Relaxed structures: K2MgF4

In K2MgF4, every K atom was replaced by Na or Rb. Each began in the structure of K2MgF4, and the atoms and the lattice relaxed within its symmetry.

K2MgF4 (I4/mmm), relaxed in PBE+D3(BJ) (Quantum ESPRESSO):
{"group": "I4/mmm", "cell": {"a": 3.987, "c": 13.185}, "sites": [["F", "4c", 0, 0.5, 0], ["F", "4e", 0, 0, 0.1533], ["K", "4e", 0, 0, 0.3516], ["Mg", "2a", 0, 0, 0]]}

Na2MgF4 (I4/mmm), unstable to distortion according to a learned potential, relaxed in PBE+D3(BJ) (Quantum ESPRESSO):
{"group": "I4/mmm", "cell": {"a": 3.877, "c": 11.863}, "sites": [["F", "4c", 0, 0.5, 0], ["F", "4e", 0, 0, 0.1673], ["Mg", "2a", 0, 0, 0], ["Na", "4e", 0, 0, 0.3523]]}

Rb2MgF4 (I4/mmm), relaxed in PBE+D3(BJ) (Quantum ESPRESSO):
{"group": "I4/mmm", "cell": {"a": 4.086, "c": 13.851}, "sites": [["F", "4c", 0, 0.5, 0], ["F", "4e", 0, 0, 0.1458], ["Mg", "2a", 0, 0, 0], ["Rb", "4e", 0, 0, 0.3508]]}

Rb2MgF4 (I4/mmm), held on the lattice of K2MgF4, relaxed in PBEsol (VASP):
{"group": "I4/mmm", "cell": {"a": 3.965, "c": 13.099}, "sites": [["F", "4c", 0, 0.5, 0], ["F", "4e", 0, 0, 0.1495], ["Mg", "2a", 0, 0, 0], ["Rb", "4e", 0, 0, 0.3501]]}

Rb2MgF4 (I4/mmm), held on the lattice of K2MgF4, relaxed in PBE+D3(BJ) (Quantum ESPRESSO):
{"group": "I4/mmm", "cell": {"a": 3.987, "c": 13.187}, "sites": [["F", "4c", 0, 0.5, 0], ["F", "4e", 0, 0, 0.1497], ["Mg", "2a", 0, 0, 0], ["Rb", "4e", 0, 0, 0.3494]]}
